Relaxed structures: Mg2C3

Films of Mg2C3 with (100) faces were cut to different thicknesses. Each has the bulk's composition, and bare surfaces. The in-plane lattice was held at the bulk's, and all atoms relaxed.

The (100) surface of Mg2C3 (Pnnm), 7.9 Å film, relaxed in HSE06:
15
Lattice="6.4002 0 0 0 3.7198 0 0 0 20.4561" pbc="T T F"
C 4.11 1.86 6.656
Mg 4.875 0 7.081
C 3.236 1.86 7.597
Mg 1.426 0 8.474
C 2.39 1.86 8.672
C 5.642 0 9.151
Mg 4.473 1.86 9.59
C 0 0 10.228
Mg 1.928 1.86 10.867
C 0.758 0 11.305
C 4.01 1.86 11.785
Mg 4.974 0 11.982
C 3.164 1.86 12.859
Mg 1.525 0 13.376
C 2.29 1.86 13.8

The (100) surface of Mg2C3 (Pnnm), 7.9 Å film, relaxed in PBEsol:
15
Lattice="6.3938 0 0 0 3.709 0 0 0 20.4561" pbc="T T F"
C 4.103 1.855 6.638
Mg 4.882 0 7.066
C 3.231 1.855 7.598
Mg 1.415 0 8.46
C 2.387 1.855 8.68
C 5.632 0 9.141
Mg 4.472 1.855 9.586
C 0 0 10.228
Mg 1.921 1.855 10.871
C 0.761 0 11.315
C 4.007 1.855 11.776
Mg 4.979 0 11.996
C 3.163 1.855 12.859
Mg 1.512 0 13.39
C 2.291 1.855 13.818

The (100) surface of Mg2C3 (Pnnm), 7.9 Å film, relaxed in r2SCAN:
15
Lattice="6.4022 0 0 0 3.7175 0 0 0 20.4561" pbc="T T F"
C 4.101 1.859 6.648
Mg 4.872 0 7.073
C 3.233 1.859 7.603
Mg 1.422 0 8.467
C 2.391 1.859 8.684
C 5.646 0 9.144
Mg 4.48 1.859 9.584
C 0 0 10.228
Mg 1.922 1.859 10.873
C 0.756 0 11.313
C 4.012 1.859 11.773
Mg 4.981 0 11.989
C 3.169 1.859 12.853
Mg 1.53 0 13.383
C 2.301 1.859 13.808

The (100) surface of Mg2C3 (Pnnm), 10.5 Å film, relaxed in HSE06:
20
Lattice="6.4002 0 0 0 3.7198 0 0 0 23.09" pbc="T T F"
C 4.096 1.86 6.663
Mg 4.868 0 7.09
C 3.234 1.86 7.614
Mg 1.421 0 8.485
C 2.404 1.86 8.7
C 5.65 0 9.132
Mg 4.5 1.86 9.603
C 6.375 0 10.235
Mg 1.886 1.86 10.818
C 0.767 0 11.29
C 3.967 1.86 11.8
Mg 5.086 0 12.272
C 3.175 1.86 12.855
Mg 1.3 0 13.487
C 2.45 1.86 13.958
C 5.604 0 14.39
Mg 4.621 1.86 14.605
C 0.034 0 15.476
Mg 1.668 1.86 16
C 0.895 0 16.427

The (100) surface of Mg2C3 (Pnnm), 10.5 Å film, relaxed in PBEsol:
20
Lattice="6.3938 0 0 0 3.709 0 0 0 23.09" pbc="T T F"
C 4.092 1.855 6.648
Mg 4.875 0 7.076
C 3.229 1.855 7.614
Mg 1.411 0 8.472
C 2.398 1.855 8.705
C 5.643 0 9.124
Mg 4.498 1.855 9.598
C 6.369 0 10.238
Mg 1.883 1.855 10.824
C 0.769 0 11.304
C 3.966 1.855 11.786
Mg 5.079 0 12.266
C 3.172 1.855 12.852
Mg 1.301 0 13.492
C 2.446 1.855 13.966
C 5.595 0 14.385
Mg 4.608 1.855 14.618
C 0.032 0 15.476
Mg 1.678 1.855 16.014
C 0.895 0 16.442

The (100) surface of Mg2C3 (Pnnm), 10.5 Å film, relaxed in r2SCAN:
20
Lattice="6.4022 0 0 0 3.7175 0 0 0 23.09" pbc="T T F"
C 4.09 1.859 6.657
Mg 4.867 0 7.083
C 3.233 1.859 7.62
Mg 1.42 0 8.48
C 2.406 1.859 8.711
C 5.655 0 9.128
Mg 4.507 1.859 9.599
C 6.38 0 10.236
Mg 1.886 1.859 10.826
C 0.768 0 11.298
C 3.969 1.859 11.792
Mg 5.087 0 12.264
C 3.179 1.859 12.854
Mg 1.305 0 13.491
C 2.454 1.859 13.962
C 5.607 0 14.379
Mg 4.621 1.859 14.61
C 0.032 0 15.47
Mg 1.666 1.859 16.007
C 0.889 0 16.433

The (100) surface of Mg2C3 (Pnnm), 13.2 Å film, relaxed in HSE06:
25
Lattice="6.4002 0 0 0 3.7198 0 0 0 25.7239" pbc="T T F"
C 4.097 1.86 6.664
Mg 4.865 0 7.092
C 3.234 1.86 7.613
Mg 1.418 0 8.484
C 2.399 1.86 8.696
C 5.649 0 9.138
Mg 4.495 1.86 9.612
C 6.367 0 10.242
Mg 1.891 1.86 10.821
C 0.751 0 11.303
C 3.966 1.86 11.786
Mg 5.057 0 12.296
C 3.2 1.86 12.862
Mg 1.344 0 13.428
C 2.435 1.86 13.938
C 5.649 0 14.421
Mg 4.509 1.86 14.903
C 0.033 0 15.482
Mg 1.905 1.86 16.112
C 0.751 0 16.586
C 4.001 1.86 17.028
Mg 4.982 0 17.239
C 3.166 1.86 18.11
Mg 1.535 0 18.632
C 2.303 1.86 19.06

The (100) surface of Mg2C3 (Pnnm), 13.2 Å film, relaxed in PBEsol:
25
Lattice="6.3938 0 0 0 3.709 0 0 0 25.7239" pbc="T T F"
C 4.093 1.855 6.646
Mg 4.872 0 7.078
C 3.229 1.855 7.611
Mg 1.407 0 8.471
C 2.393 1.855 8.699
C 5.639 0 9.13
Mg 4.492 1.855 9.605
C 6.36 0 10.244
Mg 1.887 1.855 10.826
C 0.755 0 11.314
C 3.962 1.855 11.773
Mg 5.051 0 12.288
C 3.197 1.855 12.862
Mg 1.343 0 13.436
C 2.431 1.855 13.95
C 5.639 0 14.41
Mg 4.506 1.855 14.898
C 0.034 0 15.48
Mg 1.902 1.855 16.119
C 0.755 0 16.594
C 4.001 1.855 17.025
Mg 4.987 0 17.253
C 3.165 1.855 18.113
Mg 1.522 0 18.646
C 2.3 1.855 19.078

The (100) surface of Mg2C3 (Pnnm), 13.2 Å film, relaxed in r2SCAN:
25
Lattice="6.4022 0 0 0 3.7175 0 0 0 25.7239" pbc="T T F"
C 4.09 1.859 6.657
Mg 4.863 0 7.086
C 3.232 1.859 7.619
Mg 1.415 0 8.48
C 2.4 1.859 8.707
C 5.651 0 9.134
Mg 4.5 1.859 9.608
C 6.371 0 10.243
Mg 1.89 1.859 10.83
C 0.752 0 11.31
C 3.967 1.859 11.78
Mg 5.059 0 12.289
C 3.201 1.859 12.862
Mg 1.343 0 13.435
C 2.435 1.859 13.944
C 5.65 0 14.414
Mg 4.513 1.859 14.894
C 0.032 0 15.481
Mg 1.902 1.859 16.116
C 0.751 0 16.59
C 4.003 1.859 17.017
Mg 4.987 0 17.244
C 3.171 1.859 18.105
Mg 1.539 0 18.638
C 2.312 1.859 19.067

The (100) surface of Mg2C3 (Pnnm), 15.8 Å film, relaxed in HSE06:
30
Lattice="6.4002 0 0 0 3.7198 0 0 0 28.3578" pbc="T T F"
C 4.098 1.86 6.665
Mg 4.866 0 7.093
C 3.235 1.86 7.615
Mg 1.419 0 8.486
C 2.401 1.86 8.698
C 5.65 0 9.139
Mg 4.497 1.86 9.612
C 6.368 0 10.243
Mg 1.892 1.86 10.821
C 0.755 0 11.302
C 3.964 1.86 11.788
Mg 5.059 0 12.303
C 3.209 1.86 12.867
Mg 1.338 0 13.432
C 2.451 1.86 13.95
C 5.652 0 14.407
Mg 4.538 1.86 14.925
C 0.008 0 15.49
Mg 1.859 1.86 16.055
C 0.764 0 16.57
C 3.955 1.86 17.056
Mg 5.092 0 17.537
C 3.168 1.86 18.115
Mg 1.297 0 18.746
C 2.45 1.86 19.219
C 5.601 0 19.66
Mg 4.619 1.86 19.872
C 0.035 0 20.743
Mg 1.666 1.86 21.264
C 0.898 0 21.692

The (100) surface of Mg2C3 (Pnnm), 15.8 Å film, relaxed in PBEsol:
30
Lattice="6.3938 0 0 0 3.709 0 0 0 28.3578" pbc="T T F"
C 4.094 1.855 6.647
Mg 4.873 0 7.078
C 3.23 1.855 7.612
Mg 1.409 0 8.472
C 2.395 1.855 8.701
C 5.64 0 9.129
Mg 4.494 1.855 9.604
C 6.362 0 10.243
Mg 1.889 1.855 10.825
C 0.759 0 11.311
C 3.963 1.855 11.775
Mg 5.055 0 12.294
C 3.205 1.855 12.866
Mg 1.337 0 13.439
C 2.447 1.855 13.96
C 5.644 0 14.398
Mg 4.534 1.855 14.919
C 0.008 0 15.492
Mg 1.858 1.855 16.064
C 0.766 0 16.583
C 3.955 1.855 17.046
Mg 5.086 0 17.532
C 3.165 1.855 18.115
Mg 1.297 0 18.753
C 2.443 1.855 19.229
C 5.592 0 19.657
Mg 4.606 1.855 19.885
C 0.033 0 20.746
Mg 1.676 1.855 21.28
C 0.897 0 21.711

The (100) surface of Mg2C3 (Pnnm), 15.8 Å film, relaxed in r2SCAN:
30
Lattice="6.4022 0 0 0 3.7175 0 0 0 28.3578" pbc="T T F"
C 4.092 1.859 6.659
Mg 4.865 0 7.087
C 3.233 1.859 7.621
Mg 1.417 0 8.482
C 2.402 1.859 8.709
C 5.653 0 9.135
Mg 4.503 1.859 9.608
C 6.373 0 10.244
Mg 1.891 1.859 10.83
C 0.756 0 11.31
C 3.968 1.859 11.782
Mg 5.062 0 12.296
C 3.21 1.859 12.867
Mg 1.339 0 13.44
C 2.452 1.859 13.955
C 5.653 0 14.403
Mg 4.54 1.859 14.918
C 0.009 0 15.491
Mg 1.861 1.859 16.062
C 0.766 0 16.575
C 3.957 1.859 17.048
Mg 5.092 0 17.527
C 3.172 1.859 18.114
Mg 1.302 0 18.75
C 2.452 1.859 19.223
C 5.603 0 19.649
Mg 4.618 1.859 19.876
C 0.032 0 20.737
Mg 1.664 1.859 21.27
C 0.891 0 21.699
